Crystal record: Pd4CuGaAs (P4/mmm)

The starting structure is a calculated one, made by putting other elements into a structure from the Materials Project or the Crystallography Open Database and relaxing it with the learned potential PET-OMat.

How was it computed?
The geometry is from r2SCAN (our DFT code, 500 eV cutoff) under symmetry constraints. Values from the hybrid HSE06 (our DFT code) follow a separate relaxation.

Computing times, on virtual CPUs of a shared AMD EPYC server
Method | k-points | One run
r2SCAN (our DFT code) | 9×9×5 | 48 s on 1 CPU
r2SCAN (GPAW) | 9×9×5 | not given
r2SCAN+SOC (our DFT code) | 9×9×5 | 82 s on 1 CPU
r2SCAN-L (VASP) | 9×9×5 | not given
HSE06 (our DFT code) | 7×7×4 | 44 s on 4 CPUs
HISS+SOC (our DFT code) | 7×7×4 | 3 min on 12 CPUs
One run is the wall time to compute the 7-atom cell from scratch, at fixed geometry with those k-points, plus any analysis of its bands, orbitals and charges, which differs between methods.

HSE06 tends to make a metal's bands too wide and its moments too large, so a GGA is often nearer to measurement.

Where are the atoms?
data_Pd4CuGaAs
_symmetry_space_group_name_H-M 'P4/mmm'
_symmetry_Int_Tables_number 123
_cell_length_a 3.98
_cell_length_b 3.98
_cell_length_c 6.65
_cell_angle_alpha 90
_cell_angle_beta 90
_cell_angle_gamma 90
loop_
_atom_site_label
_atom_site_fract_x
_atom_site_fract_y
_atom_site_fract_z
Cu1 0 0 0
Ga1 0.5 0.5 0
As1 0 0 0.5
Pd1 0 0.5 0.2637

What is known of its stability?
At 0 K, PBEsol in our DFT code finds no imaginary vibration in a supercell of 126 atoms, though the machine-learned potential SevenNet-0 finds a vibration that is very soft or unstable.

What does the calculation predict?
Property | Method and value
Formation energy (eV/atom) | r2SCAN gives −0.429, HSE06 gives −0.575
Volume per atom (Å³) | r2SCAN gives 15.05, HSE06 gives 15.05

It has no band gap in r2SCAN. It has none in HSE06 or HISS+SOC either.